Relaxed structures: CoNi3Si4

Hydrostatic pressure was applied to CoNi3Si4. The atoms and the lattice relaxed at each pressure.

CoNi3Si4 (Pm), at 4 GPa, relaxed in PBE (VASP):
{"group": "Pm", "cell": {"a": 5.219, "b": 3.179, "c": 5.704, "beta": 90.14}, "sites": [["Co", "1a", 0.0069, 0, 0.81], ["Ni", "1a", 0.5084, 0, 0.6883], ["Ni", "1b", 0.4943, 0.5, 0.3095], ["Ni", "1b", 0.9932, 0.5, 0.191], ["Si", "1a", 0.1783, 0, 0.4296], ["Si", "1a", 0.684, 0, 0.072], ["Si", "1b", 0.3112, 0.5, 0.9213], ["Si", "1b", 0.8237, 0.5, 0.5783]]}

CoNi3Si4 (Pm), at 8 GPa, relaxed in PBE (VASP):
{"group": "Pm", "cell": {"a": 5.222, "b": 3.12, "c": 5.691, "beta": 90.15}, "sites": [["Co", "1a", 0.007, 0, 0.8104], ["Ni", "1a", 0.5085, 0, 0.6876], ["Ni", "1b", 0.4941, 0.5, 0.3101], ["Ni", "1b", 0.993, 0.5, 0.1908], ["Si", "1a", 0.1785, 0, 0.4313], ["Si", "1a", 0.6838, 0, 0.07], ["Si", "1b", 0.3116, 0.5, 0.9236], ["Si", "1b", 0.8236, 0.5, 0.5763]]}

CoNi3Si4 (Pm), at 12 GPa, relaxed in PBE (VASP):
{"group": "Pm", "cell": {"a": 5.212, "b": 3.079, "c": 5.671, "beta": 90.16}, "sites": [["Co", "1a", 0.0073, 0, 0.8108], ["Ni", "1a", 0.5088, 0, 0.687], ["Ni", "1b", 0.4937, 0.5, 0.3106], ["Ni", "1b", 0.9927, 0.5, 0.1905], ["Si", "1a", 0.1785, 0, 0.4322], ["Si", "1a", 0.6835, 0, 0.0689], ["Si", "1b", 0.312, 0.5, 0.925], ["Si", "1b", 0.8236, 0.5, 0.5751]]}
